Tetragonal Ti5Pt3 from first principles

Ti5Pt3 was built from Ti5Rh3 (P4/mmm) by replacing Rh by Pt.

Method
Structure relaxed by r2SCAN in our DFT code. Also run on that structure: the hybrid HSE06 (our DFT code). Relaxed separately: PBEsol (our DFT code) and the machine-learned potential PET-OMat-S.

Computing times, on virtual CPUs of a shared AMD EPYC server
Method | k-points | One run
r2SCAN (our DFT code) | 12×12×3 | 53 s on 1 CPU
r2SCAN (GPAW) | 12×12×3 | not given
PBEsol (our DFT code) | 12×12×3 | 30 s on 1 CPU
HSE06 (our DFT code) | 10×10×3 | 38 s on 6 CPUs
PET-OMat-S | n/a | under 1 s on 1 CPU
One run is the wall time to compute the 8-atom cell from scratch, at fixed geometry with those k-points, plus any analysis of its bands, orbitals and charges, which differs between methods.

A machine-learned potential finds that this structure, once disturbed, distorts and gains at least 9 meV per atom. HSE06 tends to make a metal's bands too wide and its moments too large, so a GGA is often nearer to measurement. The density of states is a broadened average over interpolated bands, and can be 20% or more from the value at the Fermi level itself.

Structure
Tetragonal, P4/mmm (No. 123), with a = 3.197 Å, c = 12.413 Å
Ti 1a (0, 0, 0), 2g (0, 0, 0.2448), 2h (1/2, 1/2, 0.3751)
Pt 1b (0, 0, 1/2), 2h (1/2, 1/2, 0.1196)

Stability
At 0 K, PBEsol finds no imaginary vibration at the zone centre, though PET-OMat-S finds it unstable, with imaginary vibration in a supercell of 32 atoms (down to 61i cm⁻¹).

Properties
Property | Method and value
Formation energy (eV/atom) | r2SCAN gives −0.775, PBEsol gives −0.724, PET-OMat-S gives −0.723
Volume per atom (Å³) | r2SCAN gives 15.86, PBEsol gives 15.51, PET-OMat-S gives 16.03
Bulk modulus (GPa) | PBEsol gives 181, PET-OMat-S gives 157
Density of states at E_F (states/eV per atom) | r2SCAN gives 0.91, HSE06 gives 0.59, PBEsol gives 1.02
Shear modulus (GPa) | PBEsol gives 49, PET-OMat-S gives 45
Highest phonon at Γ (cm⁻¹) | PBEsol gives 303, PET-OMat-S gives 287

It has no band gap in r2SCAN, and the states at the Fermi level are mainly Ti d. It has none in HSE06 either.